AuCu2AsSe2S2 (Cmm2)

This crystal was built from AuCu2AsS4 (P-42m; itself made from Cu3AsS4 by substitution) by replacing 50% of the S by Se in an ordered pattern.

How was it computed?
The geometry is from PBE (Quantum ESPRESSO, 45 Ry cutoff) under symmetry constraints. Single-point runs followed with LAK (VASP). Values from the machine-learned potential PET-OMat-S follow a separate relaxation.

Computing times, on virtual CPUs of a shared server
Method | k-points | One run
PBE (Quantum ESPRESSO) | 7×7×7 | 3.1 min on 8 CPUs
LAK (VASP) | 7×7×7 | not given
PET-OMat-S | n/a | under 1 s on 1 CPU
One run is the wall time to compute the 8-atom cell from scratch, at fixed geometry with those k-points, plus any analysis of its bands, orbitals and charges, which differs between methods.

The density of states is a broadened average over interpolated bands, and can be 20% or more from the value at the Fermi level itself. The formation energy's elemental references include the S8 molecule.

Where are the atoms?
The crystal is orthorhombic (Cmm2). Its primitive cell in extended XYZ format, in Å:
8
Lattice="5.6187 0.0309 0 0.0309 5.6187 0 0 0 5.5369" pbc="T T T"
Se 1.439 4.211 4.043
Se 4.211 1.439 4.043
S 4.285 4.285 1.49
S 1.364 1.364 1.49
Cu 0.015 2.809 2.648
Cu 2.809 0.015 2.648
As 0 0 0.018
Au 2.825 2.825 0.23

What does the calculation predict?
Property | PBE | PET-OMat-S | LAK
Formation energy (eV/atom) | −0.065 | −0.071 | n/a
Volume per atom (Å³) | 21.85 | 21.76 | n/a
Bulk modulus (GPa) | n/a | 62 | n/a
Density of states within 0.4 eV of E_F (states/eV per atom) | 0.55 | n/a | 0.49

It has no band gap in PBE.

What is known of its stability?
At 0 K, PET-OMat-S finds a vibration that is very soft or unstable. Its PBE energy of mixing from AuCu2AsS4 and AuCu2AsSe4 in the P-42m structure is +4 meV/atom.